ZrSn2S6 (R-3)

This crystal was modelled from TiSn2Se6 (R-3; itself made from SnSe2 by substitution) by replacing Ti by Zr, then replacing Se by S.

r2SCAN+D3(BJ): meta-GGA DFT (our DFT code), gave the structure
HSE06+D3(BJ): hybrid DFT (our DFT code), relaxed for itself
rVV10: plane-wave DFT (our DFT code), relaxed for itself

Computing times, on virtual CPUs of a shared AMD EPYC server
Method | k-points | One run
r2SCAN+D3(BJ) (our DFT code) | 6×6×6 | 56 s on 1 CPU
rVV10 (our DFT code) | 6×6×6 | 37 s on 1 CPU
r2SCAN (VASP) | 6×6×6 | not given
SCAN+rVV10 (VASP) | 6×6×6 | not given
sX-LDA (VASP) | 3×3×3 | not given
HSE06+D3(BJ) (our DFT code) | 6×6×6 | 35 s on 6 CPUs
One run is the wall time to compute the 9-atom cell from scratch, at fixed geometry with those k-points, plus any analysis of its bands, orbitals and charges, which differs between methods.

The formation energy's elemental references include the S8 molecule. HSE06+D3(BJ) (our DFT code): In tests on layered crystals, this functional made a layer's own lattice about 1% too small, and put the layers about 3% too close.

{"space_group": "R-3 (No. 148, hexagonal axes)", "abc_angstrom": [6.368, 6.368, 17.868], "angles": [90, 90, 120], "sites": [["Zr", "3a", 0, 0, 0], ["S", "18f", 0.0031, 0.3324, 0.2518], ["Sn", "6c", 0, 0, 0.3337]]}

Property | Method and value
Band gap (eV) | r2SCAN+D3(BJ) gives 0.84, HSE06+D3(BJ) gives 1.25, rVV10 gives 0.24
Formation energy (eV/atom) | r2SCAN+D3(BJ) gives −0.953, HSE06+D3(BJ) gives −0.962, rVV10 gives −0.825
Volume per atom (Å³) | r2SCAN+D3(BJ) gives 23.24, HSE06+D3(BJ) gives 21.93, rVV10 gives 23.76
Bulk modulus (GPa) | HSE06+D3(BJ) gives 41, rVV10 gives 35
Harmonic-mean electron mass (m_e) | r2SCAN+D3(BJ) gives 0.524, HSE06+D3(BJ) gives 0.492
Harmonic-mean hole mass (m_e) | r2SCAN+D3(BJ) gives 0.73, HSE06+D3(BJ) gives 0.56

In r2SCAN+D3(BJ) the gap is indirect; the valence edge is mainly S p; the conduction edge is mainly Zr d and Sn s.

At 0 K, r2SCAN+D3(BJ) finds a vibration that is very soft or unstable, though HSE06+D3(BJ) finds no imaginary vibration at the zone centre.